Relaxed structures from a DFT study of As on N's site in Ta3N5 (Cmcm)

They can include metastable forms and reference structures, such as a clean host or a free molecule. Learned potentials proposed many of the starting structures, and made any amorphous part.

A periodic cell (AsN49Ta30), relaxed in r2SCAN:
80
Lattice="0 -10.2616 0 0 0 10.2984 -9.6807 -5.1308 0" pbc="T T T"
Ta -7.724 -11.657 0.567
Ta -3.87 -11.596 0.599
Ta -9.669 -6.51 0.568
Ta -5.797 -6.467 0.599
Ta -1.941 -6.524 0.567
N -5.82 -12.252 0.715
N -7.699 -7.089 0.727
N -3.856 -7.124 0.717
N -1.979 -1.974 0.729
N -9.679 -12.217 0.76
N -9.68 -14.915 1.217
N -7.451 -9.816 1.167
N -3.85 -9.758 1.222
N -2.24 -4.69 1.166
N -5.821 -4.628 1.223
Ta -5.892 -13.373 2.572
N -7.766 -12.669 2.573
Ta -7.376 -8.458 2.568
Ta -0.006 -8.256 2.57
Ta -3.803 -8.237 2.571
N -1.916 -7.544 2.572
N -5.673 -7.438 2.573
Ta -2.346 -3.344 2.576
As -0.01 -2.955 2.57
N -4.024 -2.304 2.572
N -9.671 -14.917 3.929
N -3.862 -9.758 3.923
N -5.801 -4.628 3.924
N -7.456 -9.813 3.98
N -2.239 -4.69 3.983
N -5.823 -12.252 4.429
N -7.701 -7.091 4.42
N -3.857 -7.127 4.427
N 0 -7.088 4.383
N -1.984 -1.978 4.415
Ta -5.801 -6.468 4.547
Ta -7.728 -11.653 4.578
Ta -3.877 -11.593 4.551
Ta -9.674 -6.512 4.58
Ta -1.943 -6.525 4.581
Ta -7.715 -8.86 5.788
Ta -3.868 -8.861 5.774
Ta 0 -8.883 5.754
Ta -5.809 -3.734 5.776
Ta -1.966 -3.724 5.788
N -7.754 -13.409 5.916
N -9.677 -8.299 5.915
N -5.786 -8.279 5.949
N -1.92 -8.277 5.917
N -3.89 -3.149 5.954
N -7.819 -10.726 6.384
N -3.892 -10.717 6.381
N -5.791 -5.587 6.38
N -1.847 -5.595 6.382
N -0.008 -0.473 6.394
N -9.675 -12.974 7.722
N -5.83 -12.924 7.724
Ta -7.765 -12.251 7.722
Ta -3.891 -12.25 7.725
N -7.732 -7.816 7.723
N -3.841 -7.786 7.723
Ta -9.669 -7.147 7.722
Ta -5.764 -7.119 7.724
Ta -1.887 -7.113 7.723
N -1.942 -2.688 7.723
N 0.001 -0.475 9.049
N -7.816 -10.726 9.059
N -3.902 -10.717 9.063
N -5.775 -5.586 9.062
N -1.846 -5.593 9.061
N -7.755 -13.41 9.53
N -9.677 -8.299 9.533
N -5.787 -8.279 9.499
N -1.921 -8.278 9.53
N -3.889 -3.149 9.496
Ta -7.718 -8.86 9.652
Ta -3.87 -8.861 9.667
Ta -0.003 -8.884 9.686
Ta -5.812 -3.731 9.666
Ta -1.966 -3.724 9.657

A periodic cell (AsN49Ta30, charge +2), relaxed in r2SCAN:
80
Lattice="0 -10.2616 0 0 0 10.2984 -9.6807 -5.1308 0" pbc="T T T"
Ta -0.026 -1.287 0.542
Ta -7.755 -11.642 0.604
Ta -3.879 -11.609 0.614
Ta -5.8 -6.466 0.619
Ta -1.949 -6.491 0.602
N -0.018 -7.128 0.694
N -5.812 -12.189 0.78
N -3.881 -7.071 0.756
N -7.798 -7.031 0.802
N -1.898 -1.938 0.843
N -3.876 -9.757 1.225
N -7.837 -9.737 1.247
N -0.044 -9.741 1.22
N -5.815 -4.619 1.222
N -1.867 -4.631 1.224
Ta -5.868 -13.367 2.574
N -7.78 -12.699 2.575
As -9.349 -9.993 2.555
Ta -0.042 -8.263 2.577
Ta -3.863 -8.233 2.574
Ta -7.722 -7.983 2.575
N -5.775 -7.503 2.576
N -1.937 -7.52 2.576
Ta -2.034 -3.038 2.576
N -3.897 -2.463 2.574
N -3.87 -9.756 3.929
N -7.824 -9.744 3.905
N -0.045 -9.739 3.935
N -5.811 -4.621 3.932
N -1.905 -4.632 3.931
N -7.797 -7.033 4.349
N -1.898 -1.935 4.304
N -5.81 -12.192 4.37
N -3.881 -7.075 4.395
Ta -3.881 -11.608 4.541
N -0.016 -7.129 4.457
Ta -5.801 -6.47 4.538
Ta -7.753 -11.64 4.551
Ta -1.953 -6.49 4.552
Ta -0.026 -1.284 4.605
Ta -7.755 -8.869 5.803
Ta -3.894 -8.868 5.769
Ta -0.009 -8.817 5.799
Ta -1.928 -3.755 5.776
Ta -5.788 -3.735 5.765
N -7.725 -13.379 5.914
N -5.833 -8.257 5.888
N -1.958 -8.268 5.936
N -3.852 -3.122 5.89
N -0.002 -3.138 5.927
N -7.708 -10.713 6.371
N -3.87 -10.723 6.372
N -9.664 -5.574 6.394
N -5.81 -5.582 6.378
N -1.973 -5.587 6.385
N -9.675 -12.911 7.726
N -5.782 -12.938 7.728
Ta -7.706 -12.253 7.725
Ta -3.85 -12.245 7.726
N -7.745 -7.83 7.727
N -3.903 -7.811 7.725
Ta -5.8 -7.105 7.724
Ta -1.952 -7.13 7.726
N -1.933 -2.681 7.728
Ta 0 -1.995 7.726
N -7.715 -10.714 9.077
N -3.863 -10.723 9.079
N -5.81 -5.583 9.072
N -1.982 -5.586 9.066
N -0.001 -0.439 9.053
N -7.729 -13.374 9.541
N -1.96 -8.267 9.518
N -0.001 -3.135 9.526
Ta -7.755 -8.868 9.633
N -5.834 -8.259 9.564
N -3.854 -3.124 9.568
Ta -3.896 -8.868 9.681
Ta -0.014 -8.818 9.664
Ta -1.932 -3.752 9.664
Ta -5.793 -3.733 9.676

A periodic cell (AsN49Ta30, charge +4), relaxed in r2SCAN:
80
Lattice="0 -10.2616 0 0 0 10.2984 -9.6807 -5.1308 0" pbc="T T T"
Ta -0.007 -1.277 0.479
Ta -7.737 -11.674 0.582
Ta -3.86 -11.608 0.586
Ta -5.791 -6.454 0.576
Ta -1.955 -6.508 0.582
N -3.883 -7.08 0.742
N -0.012 -7.134 0.691
N -5.802 -12.191 0.765
N -7.807 -7.028 0.914
N -1.867 -1.925 0.914
N -3.849 -9.767 1.208
N -0.003 -9.751 1.207
N -5.821 -4.625 1.206
N -1.901 -4.65 1.202
N -7.9 -9.76 1.254
N -7.779 -12.655 2.568
As -9.463 -9.895 2.564
Ta -3.781 -8.275 2.567
Ta -0.017 -8.258 2.572
Ta -7.489 -8.129 2.565
N -5.689 -7.598 2.569
N -1.913 -7.515 2.567
Ta -5.888 -3.129 2.566
Ta -2.154 -3.108 2.566
N -3.952 -2.517 2.567
N -7.908 -9.758 3.885
N -3.845 -9.767 3.929
N -0.002 -9.752 3.928
N -5.811 -4.625 3.934
N -1.908 -4.65 3.929
N -7.808 -7.029 4.219
N -1.864 -1.927 4.213
N -5.803 -12.188 4.368
N -3.882 -7.082 4.393
N -0.012 -7.138 4.441
Ta -3.865 -11.609 4.549
Ta -7.74 -11.672 4.558
Ta -5.793 -6.456 4.561
Ta -1.955 -6.509 4.554
Ta -0.007 -1.271 4.656
Ta -7.767 -8.885 5.798
Ta -3.899 -8.867 5.765
Ta -0.013 -8.799 5.794
Ta -1.924 -3.773 5.773
Ta -5.781 -3.726 5.77
N -7.721 -13.365 5.903
N -5.852 -8.258 5.87
N -1.96 -8.271 5.929
N -3.839 -3.124 5.872
N -0.003 -3.123 5.903
N -7.694 -10.712 6.364
N -3.856 -10.729 6.363
N -9.679 -5.572 6.398
N -5.835 -5.588 6.373
N -1.958 -5.593 6.381
N -9.67 -12.926 7.716
N -5.776 -12.949 7.719
Ta -7.7 -12.253 7.719
Ta -3.84 -12.251 7.716
N -7.758 -7.863 7.717
N -3.915 -7.816 7.716
Ta -5.819 -7.124 7.717
Ta -1.961 -7.137 7.718
N -1.929 -2.702 7.719
Ta -0.007 -2.021 7.718
N -1.966 -5.592 9.048
N -0.007 -0.443 9.034
N -7.702 -10.712 9.069
N -3.855 -10.729 9.07
N -5.825 -5.588 9.061
N -7.724 -13.367 9.532
N -1.96 -8.273 9.506
N -0.001 -3.119 9.535
Ta -7.764 -8.885 9.634
N -5.852 -8.259 9.566
N -3.843 -3.126 9.566
Ta -3.9 -8.866 9.668
Ta -0.015 -8.802 9.658
Ta -1.932 -3.771 9.651
Ta -5.783 -3.725 9.663

A periodic cell (AsN49Ta30, charge +1, atomic moments summing to 0.7 μB), relaxed in r2SCAN:
80
Lattice="0 -10.2616 0 0 0 10.2984 -9.6807 -5.1308 0" pbc="T T T"
Ta -9.678 -6.464 0.529
Ta -7.719 -11.667 0.567
Ta -3.865 -11.597 0.601
Ta -5.81 -6.469 0.6
Ta -1.95 -6.532 0.565
N -5.809 -12.249 0.719
N -3.871 -7.117 0.718
N -7.736 -7.105 0.779
N 0 -7.085 0.752
N -1.947 -1.982 0.776
N -7.436 -9.826 1.157
N -3.851 -9.758 1.222
N -0.005 -9.765 1.211
N -2.241 -4.697 1.161
N -5.822 -4.63 1.221
Ta -5.894 -13.377 2.573
N -7.767 -12.664 2.571
Ta -7.327 -8.496 2.568
Ta -3.796 -8.241 2.573
Ta -0.007 -8.244 2.57
N -1.917 -7.535 2.572
N -5.666 -7.446 2.573
Ta -2.373 -3.37 2.571
As 0 -3.002 2.571
N -4.025 -2.313 2.572
N -9.678 -14.899 3.933
N -3.865 -9.759 3.925
N -5.802 -4.631 3.926
N -7.459 -9.823 3.984
N -2.217 -4.694 3.984
N -5.812 -12.249 4.426
N -7.732 -7.108 4.374
N -3.869 -7.119 4.425
N 0 -7.088 4.391
N -1.953 -1.981 4.378
Ta -3.871 -11.596 4.548
Ta -5.811 -6.47 4.548
Ta -7.726 -11.665 4.58
Ta -1.948 -6.532 4.583
Ta -0.002 -1.336 4.61
Ta -9.679 -13.99 5.764
Ta -7.721 -8.866 5.789
Ta -3.875 -8.863 5.776
Ta -5.802 -3.736 5.776
Ta -1.959 -3.731 5.789
N -7.746 -13.405 5.916
N -9.677 -8.283 5.91
N -5.796 -8.277 5.942
N -1.927 -8.272 5.918
N -3.878 -3.146 5.945
N -7.817 -10.726 6.384
N -3.873 -10.72 6.378
N -5.811 -5.591 6.378
N -1.859 -5.593 6.385
N -0.001 -0.46 6.405
N -9.675 -12.966 7.722
N -5.819 -12.923 7.724
Ta -3.881 -12.251 7.724
Ta -7.753 -12.248 7.722
N -7.737 -7.829 7.723
N -3.853 -7.786 7.723
Ta -9.668 -7.154 7.719
Ta -5.775 -7.12 7.724
Ta -1.901 -7.114 7.722
N -1.935 -2.696 7.724
N -9.674 -5.59 9.039
N -7.823 -10.726 9.057
N -3.885 -10.72 9.067
N -5.795 -5.59 9.066
N -1.85 -5.593 9.059
N -7.746 -13.403 9.532
N -9.678 -8.284 9.537
N -5.8 -8.275 9.506
N -1.93 -8.274 9.528
N -3.877 -3.144 9.505
Ta -7.725 -8.869 9.648
Ta -3.878 -8.862 9.667
Ta -0.002 -8.852 9.68
Ta -5.803 -3.733 9.665
Ta -1.958 -3.732 9.653

A periodic cell (AsN49Ta30, charge +3, atomic moments summing to 0.6 μB), relaxed in r2SCAN:
80
Lattice="0 -10.2616 0 0 0 10.2984 -9.6807 -5.1308 0" pbc="T T T"
Ta -0.009 -1.292 0.506
Ta -7.746 -11.658 0.594
Ta -3.867 -11.61 0.591
Ta -5.793 -6.459 0.582
Ta -1.953 -6.505 0.591
N -3.881 -7.081 0.744
N -0.012 -7.136 0.691
N -5.805 -12.192 0.77
N -7.79 -7.029 0.842
N -1.884 -1.931 0.866
N -3.858 -9.765 1.212
N -0.019 -9.753 1.211
N -7.865 -9.745 1.248
N -5.816 -4.626 1.208
N -1.892 -4.643 1.208
N -7.775 -12.679 2.568
As -9.437 -9.925 2.564
Ta -3.821 -8.261 2.568
Ta -0.023 -8.264 2.571
Ta -7.606 -8.053 2.566
N -5.743 -7.571 2.569
N -1.925 -7.524 2.565
Ta -5.871 -3.119 2.562
Ta -2.082 -3.063 2.565
N -3.918 -2.502 2.567
N -3.851 -9.766 3.924
N -0.014 -9.754 3.925
N -7.889 -9.749 3.896
N -5.808 -4.626 3.928
N -1.896 -4.644 3.923
N -7.789 -7.031 4.296
N -1.885 -1.934 4.266
N -5.806 -12.194 4.364
N -3.879 -7.085 4.39
N -0.012 -7.141 4.441
Ta -7.744 -11.662 4.549
Ta -3.867 -11.611 4.544
Ta -1.951 -6.504 4.548
Ta -5.793 -6.461 4.553
Ta -0.006 -1.288 4.624
Ta -7.758 -8.884 5.801
Ta -3.892 -8.871 5.762
Ta -0.009 -8.816 5.789
Ta -1.925 -3.768 5.772
Ta -5.785 -3.732 5.762
N -7.724 -13.373 5.901
N -5.838 -8.266 5.88
N -1.954 -8.273 5.927
N -3.847 -3.128 5.879
N -0.003 -3.132 5.91
N -7.691 -10.718 6.366
N -3.861 -10.731 6.364
N -9.674 -5.581 6.388
N -5.819 -5.588 6.374
N -1.959 -5.595 6.377
N -9.671 -12.926 7.716
N -5.782 -12.95 7.72
Ta -7.707 -12.256 7.719
Ta -3.847 -12.254 7.717
N -7.753 -7.85 7.715
N -3.904 -7.816 7.715
Ta -5.806 -7.123 7.715
Ta -1.952 -7.137 7.719
N -1.932 -2.697 7.719
Ta -0.005 -2.015 7.718
N -0.004 -0.447 9.043
N -7.714 -10.717 9.071
N -3.863 -10.73 9.07
N -5.818 -5.587 9.06
N -1.969 -5.594 9.051
N -7.727 -13.372 9.536
N -1.957 -8.273 9.51
N 0 -3.129 9.528
Ta -7.758 -8.882 9.632
N -5.84 -8.265 9.554
N -3.849 -3.129 9.56
Ta -3.895 -8.869 9.671
Ta -0.012 -8.815 9.662
Ta -1.933 -3.769 9.653
Ta -5.79 -3.729 9.664

A periodic cell (AsN49Ta30, charge +6), relaxed in r2SCAN:
80
Lattice="0 -10.2616 0 0 0 10.2984 -9.6807 -5.1308 0" pbc="T T T"
Ta -9.67 -6.387 0.448
Ta -7.69 -11.617 0.625
Ta -3.742 -11.645 0.596
Ta -5.873 -6.515 0.574
Ta -1.848 -6.508 0.562
N -9.631 -12.177 0.743
N -1.839 -1.919 0.678
N -5.722 -12.216 0.794
N -7.801 -7.001 0.988
N -3.756 -9.732 1.123
N -3.875 -6.738 1.146
N -9.671 -14.854 1.19
N -7.753 -9.764 1.18
N -5.508 -4.632 1.296
N -2.212 -4.609 1.26
Ta -9.635 -13.394 2.574
Ta -5.778 -13.232 2.569
N -7.707 -12.66 2.571
Ta -3.712 -8.415 2.57
Ta -7.499 -8.317 2.568
N -5.709 -7.872 2.572
N -1.844 -7.564 2.573
Ta -3.832 -5.197 2.583
As -1.793 -3.212 2.565
N -3.659 -2.623 2.577
N -5.508 -4.636 3.845
N -2.207 -4.615 3.878
N -9.666 -14.854 3.957
N -7.772 -9.761 3.967
N -3.745 -9.728 4.026
N -3.876 -6.741 4.008
N -7.801 -7.008 4.166
N -5.721 -12.216 4.343
N -9.63 -12.18 4.402
Ta -7.69 -11.615 4.521
Ta -3.739 -11.647 4.542
N -1.834 -1.92 4.469
Ta -5.876 -6.516 4.575
Ta -1.848 -6.509 4.585
Ta -9.667 -6.385 4.699
Ta -9.647 -13.914 5.778
Ta -7.698 -8.924 5.786
N -5.743 -8.197 5.816
Ta -5.757 -3.695 5.763
Ta -1.884 -3.676 5.786
N -7.692 -13.37 5.882
Ta -3.851 -8.946 5.874
N -9.6 -8.248 5.931
N -1.96 -8.175 5.857
N -3.822 -3.095 5.901
N -5.902 -5.568 6.33
N -7.619 -10.728 6.392
N -3.853 -10.744 6.413
N -9.626 -5.533 6.427
N -1.815 -5.547 6.352
N -5.762 -13.029 7.72
N -9.667 -12.919 7.721
Ta -7.684 -12.264 7.72
N -7.649 -7.816 7.724
N -3.857 -7.772 7.723
Ta -9.581 -7.145 7.726
Ta -5.785 -7.051 7.724
Ta -1.904 -7.042 7.725
N -1.877 -2.702 7.721
Ta -3.821 -2.037 7.72
N -7.634 -10.729 9.048
N -3.849 -10.743 9.032
N -9.627 -5.53 9.021
N -5.895 -5.569 9.114
N -1.794 -5.546 9.09
N -9.599 -8.246 9.523
N -3.824 -3.097 9.538
N -7.694 -13.374 9.563
Ta -3.854 -8.942 9.57
N -5.746 -8.199 9.631
N -1.965 -8.174 9.589
Ta -9.648 -13.909 9.672
Ta -7.699 -8.925 9.655
Ta -5.758 -3.696 9.681
Ta -1.886 -3.678 9.655

A periodic cell (AsN49Ta30, charge +5, atomic moments summing to 0.6 μB), relaxed in r2SCAN:
80
Lattice="0 -10.2616 0 0 0 10.2984 -9.6807 -5.1308 0" pbc="T T T"
Ta -7.714 -11.695 0.548
Ta -0.014 -1.261 0.465
Ta -3.853 -11.606 0.584
Ta -5.8 -6.46 0.571
Ta -1.969 -6.51 0.575
N -3.897 -7.074 0.748
N -0.01 -7.093 0.7
N -5.789 -12.187 0.77
N -7.828 -7.046 0.936
N -1.852 -1.918 0.947
N -9.674 -14.862 1.192
N -3.849 -9.766 1.204
N -1.875 -4.651 1.199
N -5.845 -4.627 1.198
N -7.968 -9.773 1.257
N -7.781 -12.645 2.566
As -9.424 -10.062 2.564
Ta -3.771 -8.286 2.567
Ta -0.017 -8.258 2.565
Ta -7.473 -8.149 2.565
N -5.694 -7.628 2.568
N -1.913 -7.514 2.564
Ta -5.902 -3.145 2.563
Ta -2.185 -3.126 2.563
N -3.963 -2.546 2.564
N -9.671 -14.862 3.938
N -7.984 -9.773 3.879
N -3.837 -9.766 3.929
N -1.863 -4.651 3.933
N -5.832 -4.628 3.938
N -7.831 -7.05 4.199
N -1.849 -1.923 4.185
N -5.788 -12.184 4.359
N -3.897 -7.077 4.383
N -0.011 -7.099 4.429
Ta -7.714 -11.697 4.586
Ta -3.856 -11.607 4.55
Ta -5.802 -6.463 4.559
Ta -1.967 -6.512 4.56
Ta -0.016 -1.253 4.669
Ta -7.781 -8.879 5.803
Ta -3.908 -8.867 5.763
Ta -0.018 -8.789 5.787
Ta -1.924 -3.776 5.776
Ta -5.771 -3.734 5.773
N -7.719 -13.358 5.898
N -5.865 -8.258 5.86
N -1.965 -8.264 5.922
N -3.834 -3.123 5.862
N -0.01 -3.097 5.907
N -7.671 -10.705 6.362
N -3.857 -10.73 6.361
N -5.838 -5.593 6.372
N -1.983 -5.591 6.383
N -0.013 -0.421 6.407
N -5.772 -12.956 7.718
N -9.67 -12.906 7.713
Ta -7.691 -12.246 7.715
Ta -3.838 -12.246 7.716
N -7.768 -7.878 7.716
N -3.925 -7.825 7.713
Ta -5.825 -7.127 7.714
Ta -1.969 -7.135 7.716
N -1.932 -2.698 7.721
Ta -0.02 -2.01 7.72
N -1.981 -5.59 9.043
N -0.013 -0.418 9.027
N -7.678 -10.706 9.063
N -3.85 -10.729 9.07
N -5.826 -5.593 9.058
N -7.721 -13.359 9.531
N -1.967 -8.262 9.51
N -0.008 -3.096 9.534
Ta -7.778 -8.88 9.625
Ta -0.019 -8.783 9.648
N -5.867 -8.258 9.573
Ta -1.928 -3.776 9.644
N -3.837 -3.125 9.573
Ta -3.909 -8.866 9.667
Ta -5.772 -3.732 9.656

A periodic cell (AsN49Ta30), relaxed in r2SCAN:
80
Lattice="0 -10.2616 0 0 0 10.2984 -9.6807 -5.1308 0" pbc="T T T"
Ta -0.03 -1.582 0.484
Ta -7.743 -11.639 0.605
Ta -3.889 -11.639 0.617
Ta -5.8 -6.523 0.59
Ta -1.945 -6.529 0.615
N -5.817 -12.243 0.744
N -7.698 -7.247 0.689
N -3.881 -7.124 0.747
N -0.011 -7.144 0.776
N -1.964 -1.994 0.755
N -7.75 -9.813 1.218
N -3.884 -9.786 1.225
N -5.814 -4.656 1.2
N -1.956 -4.67 1.21
As -8.773 -4.78 1.507
Ta -7.769 -8.267 2.548
Ta -5.831 -13.338 2.575
N -7.721 -12.496 2.624
Ta -3.909 -8.235 2.581
N -5.812 -7.552 2.569
N -1.977 -7.494 2.603
Ta -1.957 -3.138 2.575
N -0.021 -2.556 2.557
N -3.901 -2.428 2.569
Ta -0.034 -8.024 2.698
N -3.872 -9.765 3.921
N -7.709 -9.747 3.933
N -5.822 -4.624 3.905
N -2.006 -4.648 3.929
N -0.181 -9.701 3.958
N -7.776 -7.049 4.339
N -5.793 -12.221 4.404
N -3.906 -7.094 4.398
N -1.943 -1.966 4.363
Ta -7.708 -11.591 4.545
Ta -3.867 -11.615 4.526
N -0.01 -7.013 4.463
Ta -5.845 -6.473 4.507
Ta -0.025 -1.319 4.504
Ta -2.001 -6.475 4.572
Ta -7.752 -8.873 5.767
Ta -3.886 -8.88 5.769
Ta -0.01 -8.865 5.792
Ta -1.946 -3.753 5.769
Ta -5.807 -3.748 5.761
N -7.744 -13.398 5.892
N -5.819 -8.274 5.893
N -1.95 -8.273 5.919
N -3.869 -3.152 5.896
N -0.01 -3.134 5.876
N -7.732 -10.7 6.397
N -3.872 -10.735 6.367
N -9.632 -5.605 6.357
N -5.827 -5.602 6.356
N -1.941 -5.596 6.401
N -9.671 -12.984 7.737
N -5.793 -12.955 7.694
Ta -7.721 -12.28 7.713
Ta -3.863 -12.274 7.712
N -7.751 -7.808 7.716
N -3.868 -7.825 7.712
Ta -1.937 -7.168 7.734
Ta -5.801 -7.147 7.7
N -1.942 -2.718 7.707
Ta -0.011 -2.016 7.678
N -7.717 -10.77 9.065
N -3.858 -10.758 9.069
N -5.793 -5.631 9.053
N -1.957 -5.64 9.07
N -0.172 -0.516 9.065
N -7.71 -13.417 9.475
N -5.783 -8.326 9.484
N -1.926 -8.305 9.541
N -3.877 -3.17 9.52
N -0.006 -3.228 9.488
Ta -9.649 -14.053 9.648
Ta -7.709 -8.911 9.65
Ta -3.859 -8.911 9.677
Ta -5.813 -3.78 9.657
Ta -1.982 -3.803 9.664

A periodic cell (AsN49Ta30, charge +2), relaxed in r2SCAN:
80
Lattice="0 -10.2616 0 0 0 10.2984 -9.6807 -5.1308 0" pbc="T T T"
Ta -9.624 -6.779 0.529
Ta -7.706 -11.672 0.612
Ta -3.865 -11.651 0.601
Ta -5.766 -6.506 0.612
Ta -1.942 -6.512 0.601
N -9.675 -12.378 0.714
N -5.799 -12.248 0.737
N -3.849 -7.127 0.726
N -1.961 -2.056 0.696
N -7.7 -7.095 0.778
N -7.719 -9.809 1.194
N -3.842 -9.787 1.202
N -5.784 -4.654 1.216
N -1.93 -4.669 1.2
As -1.071 -10.135 2.178
N -9.657 -7.737 2.539
N -7.713 -12.64 2.576
Ta -7.708 -8.289 2.581
Ta -3.849 -8.219 2.574
N -5.753 -7.579 2.566
N -1.96 -7.283 2.599
Ta -1.952 -3.163 2.554
Ta -5.787 -3.111 2.57
N -3.866 -2.427 2.561
Ta -0.018 -7.966 2.65
N -9.599 -14.864 3.814
N -7.662 -9.78 3.933
N -3.857 -9.766 3.915
N -5.792 -4.643 3.913
N -1.965 -4.619 3.942
N -7.733 -7.099 4.341
N -5.775 -12.236 4.388
N -9.669 -12.147 4.445
N -3.877 -7.104 4.408
N -1.914 -1.967 4.375
Ta -3.843 -11.619 4.521
Ta -9.664 -6.528 4.505
Ta -5.797 -6.491 4.521
Ta -7.673 -11.613 4.554
Ta -1.973 -6.451 4.553
Ta -9.667 -13.984 5.731
Ta -3.865 -8.887 5.75
Ta -7.718 -8.881 5.768
Ta -5.781 -3.762 5.752
Ta -1.925 -3.733 5.777
N -7.729 -13.415 5.893
N -5.802 -8.288 5.909
N -1.916 -8.275 5.897
N -9.655 -8.227 5.881
N -3.851 -3.154 5.909
N -9.665 -5.584 6.332
N -7.728 -10.728 6.384
N -3.849 -10.737 6.359
N -5.811 -5.61 6.361
N -1.949 -5.576 6.4
N -9.664 -13.018 7.699
N -5.787 -12.949 7.702
Ta -7.664 -12.279 7.702
Ta -3.84 -12.265 7.704
N -7.746 -7.813 7.721
N -3.869 -7.814 7.707
Ta -9.646 -7.09 7.68
Ta -5.8 -7.135 7.71
Ta -1.978 -7.134 7.704
N -1.894 -2.662 7.724
N -7.728 -10.771 9.053
N -3.883 -10.759 9.057
N -5.788 -5.627 9.068
N -1.942 -5.632 9.053
N -9.637 -5.599 9.202
N -7.723 -13.437 9.518
Ta 0 -8.806 9.483
N -9.657 -8.313 9.53
N -5.795 -8.308 9.518
N -1.934 -8.317 9.502
N -3.875 -3.186 9.492
Ta -1.973 -3.779 9.645
Ta -7.685 -8.948 9.652
Ta -3.872 -8.918 9.661
Ta -5.796 -3.783 9.67

A periodic cell (AsN49Ta30, charge +4), relaxed in r2SCAN:
80
Lattice="0 -10.2616 0 0 0 10.2984 -9.6807 -5.1308 0" pbc="T T T"
Ta -9.566 -6.728 0.431
Ta -3.959 -11.715 0.5
Ta -7.759 -11.665 0.632
Ta -5.751 -6.495 0.615
Ta -1.915 -6.547 0.638
N -9.672 -12.46 0.761
N -5.834 -12.215 0.762
N -3.839 -7.151 0.758
N -7.68 -7.087 0.758
N -1.929 -1.875 0.779
N -7.782 -9.792 1.211
N -3.463 -9.797 1.183
N -5.775 -4.643 1.209
N -1.875 -4.639 1.194
As -1.777 -10.418 1.859
N -9.66 -7.495 2.538
N -7.713 -12.674 2.59
Ta -7.731 -8.249 2.583
Ta -3.891 -8.197 2.628
N -5.798 -7.573 2.579
N -1.924 -7.531 2.591
Ta -5.789 -3.13 2.592
Ta -1.949 -3.108 2.607
N -3.863 -2.453 2.557
Ta -9.643 -13.24 2.756
N -9.595 -14.876 3.859
N -7.695 -9.763 3.928
N -3.893 -9.768 3.897
N -5.806 -4.644 3.926
N -1.919 -4.623 3.926
N -9.656 -12.159 4.392
N -5.768 -12.228 4.389
N -7.734 -7.102 4.38
N -3.868 -7.082 4.376
N -1.909 -1.999 4.433
Ta -7.659 -11.595 4.546
Ta -3.845 -11.631 4.517
Ta -9.649 -6.518 4.496
Ta -5.814 -6.486 4.534
Ta -1.962 -6.443 4.54
Ta -3.852 -8.889 5.748
Ta -9.653 -14.007 5.761
Ta -7.703 -8.877 5.774
Ta -5.786 -3.762 5.766
Ta -1.917 -3.72 5.797
N -7.721 -13.402 5.904
N -5.782 -8.282 5.908
N -1.906 -8.281 5.889
N -9.645 -8.248 5.906
N -3.854 -3.146 5.915
N -9.661 -5.584 6.349
N -7.69 -10.727 6.38
N -3.813 -10.734 6.352
N -5.808 -5.611 6.372
N -1.962 -5.596 6.368
Ta -9.644 -7.099 7.646
N -9.653 -12.975 7.702
N -5.769 -12.96 7.725
Ta -7.648 -12.265 7.695
Ta -3.835 -12.249 7.676
N -7.731 -7.818 7.738
N -3.856 -7.846 7.715
Ta -5.806 -7.134 7.705
Ta -1.954 -7.133 7.675
N -1.897 -2.656 7.72
N -7.74 -10.772 9.074
N -4.011 -10.732 9.06
N -5.753 -5.625 9.068
N -1.929 -5.623 9.056
N -9.581 -5.565 9.154
Ta -9.67 -13.909 9.468
N -7.716 -13.436 9.525
N -5.776 -8.308 9.545
N -1.921 -8.246 9.49
Ta -3.848 -8.862 9.594
N -9.665 -8.282 9.551
N -3.844 -3.132 9.56
Ta -7.668 -8.951 9.661
Ta -5.809 -3.79 9.659
Ta -1.95 -3.834 9.657

A periodic cell (AsN49Ta30, charge +1, atomic moments summing to 0.6 μB), relaxed in r2SCAN:
80
Lattice="0 -10.2616 0 0 0 10.2984 -9.6807 -5.1308 0" pbc="T T T"
Ta -0.035 -1.62 0.492
Ta -7.738 -11.636 0.611
Ta -3.895 -11.637 0.618
Ta -5.798 -6.529 0.586
Ta -1.953 -6.523 0.619
N -5.819 -12.25 0.736
N -7.696 -7.245 0.682
N -3.878 -7.128 0.742
N -0.013 -7.17 0.761
N -1.964 -1.983 0.752
N -7.748 -9.81 1.215
N -3.887 -9.786 1.223
N -5.825 -4.662 1.201
N -1.958 -4.665 1.205
As -8.7 -4.834 1.669
Ta -7.756 -8.273 2.55
N -0.02 -2.543 2.543
Ta -5.832 -13.338 2.579
N -7.716 -12.473 2.62
Ta -3.91 -8.236 2.578
N -5.814 -7.556 2.566
N -1.977 -7.488 2.598
Ta -1.968 -3.139 2.58
N -3.903 -2.433 2.566
Ta -0.027 -7.988 2.69
N -3.869 -9.766 3.919
N -7.714 -9.747 3.938
N -0.147 -9.711 3.89
N -5.823 -4.622 3.907
N -2.005 -4.643 3.931
N -7.776 -7.058 4.341
N -5.793 -12.224 4.405
N -3.909 -7.094 4.395
N -1.944 -1.966 4.359
Ta -7.705 -11.59 4.549
Ta -3.869 -11.614 4.527
N -0.012 -7.008 4.462
Ta -5.845 -6.473 4.507
Ta -0.021 -1.338 4.495
Ta -2.009 -6.473 4.57
Ta -7.752 -8.874 5.769
Ta -3.889 -8.882 5.764
Ta -0.011 -8.859 5.763
Ta -5.81 -3.748 5.761
Ta -1.949 -3.747 5.771
N -7.749 -13.397 5.894
N -5.821 -8.277 5.895
N -1.946 -8.272 5.909
N -3.871 -3.152 5.905
N -0.01 -3.121 5.879
N -9.653 -5.594 6.341
N -7.727 -10.704 6.403
N -3.874 -10.735 6.366
N -5.833 -5.603 6.354
N -1.947 -5.593 6.399
N -9.677 -13.015 7.738
N -5.803 -12.954 7.706
Ta -7.713 -12.278 7.714
Ta -3.863 -12.271 7.711
N -7.757 -7.801 7.718
N -3.868 -7.824 7.708
Ta -1.954 -7.16 7.724
Ta -5.803 -7.142 7.695
N -1.935 -2.699 7.714
Ta -0.006 -1.994 7.671
N -7.731 -10.779 9.067
N -3.865 -10.76 9.07
N -5.783 -5.633 9.053
N -1.945 -5.64 9.066
N -0.116 -0.5 9.108
N -7.731 -13.449 9.505
N -5.787 -8.329 9.48
N -1.931 -8.307 9.54
N -3.878 -3.176 9.518
N -0.006 -3.21 9.499
Ta -9.67 -14.01 9.599
Ta -7.707 -8.914 9.642
Ta -3.871 -8.915 9.674
Ta -5.809 -3.787 9.664
Ta -1.989 -3.805 9.655
